Relaxed structures: Pd13Tl9

One point defect at a time was put into Pd13Tl9: Pd vacancy (site 2 of 4); Pd vacancy (site 3 of 4); Tl vacancy (site 2 of 3). The perfect cell has 44 atoms. Its lattice was held, and the atoms relaxed.

Pd13Tl9 (P-3m1), relaxed in r2SCAN:
{"group": "P-3m1", "cell": {"a": 9.057, "c": 5.714}, "sites": [["Pd", "1a", 0, 0, 0], ["Pd", "3e", 0, 0.5, 0], ["Pd", "3f", 0, 0.5, 0.5], ["Pd", "6i", 0.1592, 0.3185, 0.247], ["Tl", "1b", 0, 0, 0.5], ["Tl", "2d", "1/3", "2/3", 0.2512], ["Tl", "6i", 0.1928, 0.3855, 0.7535]]}

Pd13Tl9 (P-3m1), relaxed in PBEsol:
{"group": "P-3m1", "cell": {"a": 8.977, "c": 5.649}, "sites": [["Pd", "1a", 0, 0, 0], ["Pd", "3e", 0, 0.5, 0], ["Pd", "3f", 0, 0.5, 0.5], ["Pd", "6i", 0.1592, 0.3184, 0.2474], ["Tl", "1b", 0, 0, 0.5], ["Tl", "2d", "1/3", "2/3", 0.2519], ["Tl", "6i", 0.1927, 0.3855, 0.7534]]}

A neutral Pd vacancy (site 2 of 4) in Pd13Tl9 (P-3m1), 44-atom cell, relaxed in r2SCAN:
{"group": "C2/m", "cell": {"a": 15.687, "b": 9.057, "c": 11.428, "beta": 90.0}, "sites": [["Pd", "2a", 0, 0, 0], ["Pd", "2c", 0, 0, 0.5], ["Pd", "2d", 0, 0.5, 0.5], ["Pd", "4e", 0.25, 0.25, 0], ["Pd", "4f", 0.25, 0.25, 0.5], ["Pd", "4i", 0.0008, 0.5, 0.7523], ["Pd", "4i", 0.1589, 0, 0.1226], ["Pd", "4i", 0.1591, 0, 0.6238], ["Pd", "8j", 0.079, 0.2402, 0.3747], ["Pd", "8j", 0.0814, 0.2367, 0.8735], ["Pd", "8j", 0.2481, 0.2497, 0.2494], ["Tl", "4i", 0.0009, 0, 0.2494], ["Tl", "4i", 0.1658, 0.5, 0.8713], ["Tl", "4i", 0.1665, 0.5, 0.3734], ["Tl", "4i", 0.1917, 0, 0.3768], ["Tl", "4i", 0.1953, 0, 0.8766], ["Tl", "8j", 0.0925, 0.2959, 0.1166], ["Tl", "8j", 0.0968, 0.2892, 0.6221]]}

A neutral Pd vacancy (site 2 of 4) in Pd13Tl9 (P-3m1), 44-atom cell, relaxed in PBEsol:
{"group": "C2/m", "cell": {"a": 15.548, "b": 8.977, "c": 11.298, "beta": 90.0}, "sites": [["Pd", "2a", 0, 0, 0], ["Pd", "2c", 0, 0, 0.5], ["Pd", "2d", 0, 0.5, 0.5], ["Pd", "4e", 0.25, 0.25, 0], ["Pd", "4f", 0.25, 0.25, 0.5], ["Pd", "4i", 0.0008, 0.5, 0.7522], ["Pd", "4i", 0.1588, 0, 0.1228], ["Pd", "4i", 0.1591, 0, 0.6243], ["Pd", "8j", 0.0787, 0.2402, 0.3741], ["Pd", "8j", 0.0818, 0.2359, 0.8727], ["Pd", "8j", 0.2478, 0.2494, 0.2493], ["Tl", "4i", 0.0007, 0, 0.2495], ["Tl", "4i", 0.1657, 0.5, 0.8712], ["Tl", "4i", 0.1665, 0.5, 0.3731], ["Tl", "4i", 0.1915, 0, 0.3769], ["Tl", "4i", 0.196, 0, 0.8764], ["Tl", "8j", 0.0922, 0.2958, 0.1162], ["Tl", "8j", 0.0971, 0.2895, 0.622]]}

A neutral Pd vacancy (site 3 of 4) in Pd13Tl9 (P-3m1), 44-atom cell, relaxed in r2SCAN:
{"group": "C2/m", "cell": {"a": 15.687, "b": 9.057, "c": 11.428, "beta": 90.0}, "sites": [["Pd", "2d", 0, 0.5, 0.5], ["Pd", "4e", 0.25, 0.25, 0], ["Pd", "4f", 0.25, 0.25, 0.5], ["Pd", "4i", 0, 0, 0.7502], ["Pd", "4i", 0.0005, 0.5, 0.2475], ["Pd", "4i", 0.1592, 0, 0.8733], ["Pd", "4i", 0.1598, 0, 0.3734], ["Pd", "8j", 0.079, 0.2395, 0.6303], ["Pd", "8j", 0.0804, 0.2366, 0.1286], ["Pd", "8j", 0.2491, 0.2499, 0.7505], ["Tl", "2a", 0, 0, 0], ["Tl", "2c", 0, 0, 0.5], ["Tl", "4i", 0.1651, 0.5, 0.1271], ["Tl", "4i", 0.1661, 0.5, 0.6251], ["Tl", "4i", 0.1919, 0, 0.6269], ["Tl", "4i", 0.1943, 0, 0.1259], ["Tl", "8j", 0.094, 0.2958, 0.8791], ["Tl", "8j", 0.0968, 0.2895, 0.3746]]}

A neutral Pd vacancy (site 3 of 4) in Pd13Tl9 (P-3m1), 44-atom cell, relaxed in PBEsol:
{"group": "C2/m", "cell": {"a": 15.548, "b": 8.977, "c": 11.298, "beta": 90.0}, "sites": [["Pd", "2d", 0, 0.5, 0.5], ["Pd", "4e", 0.25, 0.25, 0], ["Pd", "4f", 0.25, 0.25, 0.5], ["Pd", "4i", 0.0002, 0, 0.75], ["Pd", "4i", 0.0007, 0.5, 0.2477], ["Pd", "4i", 0.159, 0, 0.8735], ["Pd", "4i", 0.1596, 0, 0.3729], ["Pd", "8j", 0.0789, 0.2398, 0.6306], ["Pd", "8j", 0.0807, 0.2359, 0.1294], ["Pd", "8j", 0.2487, 0.2496, 0.7506], ["Tl", "2a", 0, 0, 0], ["Tl", "2c", 0, 0, 0.5], ["Tl", "4i", 0.165, 0.5, 0.1269], ["Tl", "4i", 0.1662, 0.5, 0.625], ["Tl", "4i", 0.1917, 0, 0.6263], ["Tl", "4i", 0.1949, 0, 0.1256], ["Tl", "8j", 0.0937, 0.2963, 0.8801], ["Tl", "8j", 0.097, 0.2898, 0.3752]]}

A neutral Tl vacancy (site 2 of 3) in Pd13Tl9 (P-3m1), 44-atom cell, relaxed in r2SCAN:
{"group": "P3m1", "cell": {"a": 9.057, "c": 11.428}, "sites": [["Pd", "1a", 0, 0, 0.0041], ["Pd", "1a", 0, 0, 0.5006], ["Pd", "3d", 0.0006, 0.5003, 0.7501], ["Pd", "3d", 0.1594, 0.3187, 0.6218], ["Pd", "3d", 0.174, 0.348, 0.1257], ["Pd", "3d", 0.3164, 0.1582, 0.8755], ["Pd", "3d", 0.3168, 0.1584, 0.3778], ["Pd", "3d", 0.5002, 0.0003, 0.4993], ["Pd", "3d", 0.5025, 0.005, 0.0016], ["Pd", "3d", 0.5035, 0.007, 0.2482], ["Tl", "1a", 0, 0, 0.2492], ["Tl", "1a", 0, 0, 0.7511], ["Tl", "1b", "1/3", "2/3", 0.6274], ["Tl", "1c", "2/3", "1/3", 0.3717], ["Tl", "1c", "2/3", "1/3", 0.8743], ["Tl", "3d", 0.1958, 0.3916, 0.8822], ["Tl", "3d", 0.197, 0.394, 0.3707], ["Tl", "3d", 0.3731, 0.1866, 0.1223], ["Tl", "3d", 0.3843, 0.1921, 0.6234]]}

A neutral Tl vacancy (site 2 of 3) in Pd13Tl9 (P-3m1), 44-atom cell, relaxed in PBEsol:
{"group": "P3m1", "cell": {"a": 8.977, "c": 11.298}, "sites": [["Pd", "1a", 0, 0, 0.0041], ["Pd", "1a", 0, 0, 0.5005], ["Pd", "3d", 0.0003, 0.5002, 0.7502], ["Pd", "3d", 0.1594, 0.3187, 0.6228], ["Pd", "3d", 0.1739, 0.3478, 0.1257], ["Pd", "3d", 0.3165, 0.1583, 0.8753], ["Pd", "3d", 0.3169, 0.1585, 0.3769], ["Pd", "3d", 0.5002, 0.0004, 0.4993], ["Pd", "3d", 0.5023, 0.0046, 0.0016], ["Pd", "3d", 0.5033, 0.0065, 0.2483], ["Tl", "1a", 0, 0, 0.2492], ["Tl", "1a", 0, 0, 0.7511], ["Tl", "1b", "1/3", "2/3", 0.6271], ["Tl", "1c", "2/3", "1/3", 0.372], ["Tl", "1c", "2/3", "1/3", 0.8744], ["Tl", "3d", 0.1955, 0.391, 0.8814], ["Tl", "3d", 0.1965, 0.393, 0.3716], ["Tl", "3d", 0.3725, 0.1862, 0.1224], ["Tl", "3d", 0.3845, 0.1923, 0.6233]]}
